Computed properties of AgIn6Sb (P4/mmm)

This crystal was modelled from AgIn6Bi (P4/mmm) by replacing Bi by Sb.

We optimised the atoms and lattice with plane-wave r2SCAN in our DFT code, keeping the symmetry. For comparison we relaxed it with PBEsol (our DFT code) and the machine-learned potential MACE-MPA-0.

Computing times, on virtual CPUs of a shared AMD EPYC server
Method | k-points | One run
r2SCAN (our DFT code) | 8×8×5 | 63 s on 1 CPU
r2SCAN (VASP) | 8×8×5 | not given
PBEsol (our DFT code) | 8×8×5 | 36 s on 1 CPU
MS0 (VASP) | 8×8×5 | not given
r2SCAN+SOC (our DFT code) | 8×8×5 | 67 s on 2 CPUs
HSE06 (our DFT code) | 7×7×4 | 54 s on 6 CPUs
MACE-MPA-0 | n/a | under 1 s on 1 CPU
One run is the wall time to compute the 8-atom cell from scratch, at fixed geometry with those k-points, plus any analysis of its bands, orbitals and charges, which differs between methods.

A machine-learned potential finds that this structure, once disturbed, distorts and gains at least 26 meV per atom. The density of states is a broadened average over interpolated bands, and can be 20% or more from the value at the Fermi level itself. A review of the runs doubts the volume per atom from HSE06 (our DFT code), as the cell may not be fully relaxed.

Property | r2SCAN | PBEsol | MACE-MPA-0
Formation energy (eV/atom) | 0.059 | 0.041 | 0.036
Volume per atom (Å³) | 25.31 | 24.46 | 25.99
Bulk modulus (GPa) | n/a | n/a | 38
Density of states at E_F (states/eV per atom) | 0.43 | 0.44 | n/a
Highest phonon at Γ (cm⁻¹) | n/a | 117 | 104

It has no band gap in r2SCAN, and the states at the Fermi level are mainly In p and In s. It has none in HSE06 either.

At 0 K, PBEsol finds a vibration that is very soft or unstable. In r2SCAN it is unstable against its elements.

The crystal is tetragonal (P4/mmm). Its primitive cell in POSCAR format:
AgIn6Sb
1.0
4.7881 0 0
0 4.7881 0
0 0 8.8325
Ag In Sb
1 6 1
Direct
0 0 0
0.5 0.5 0
0.5 0.5 0.5
0 0.5 0.2358
0 0.5 0.7642
0.5 0 0.2358
0.5 0 0.7642
0 0 0.5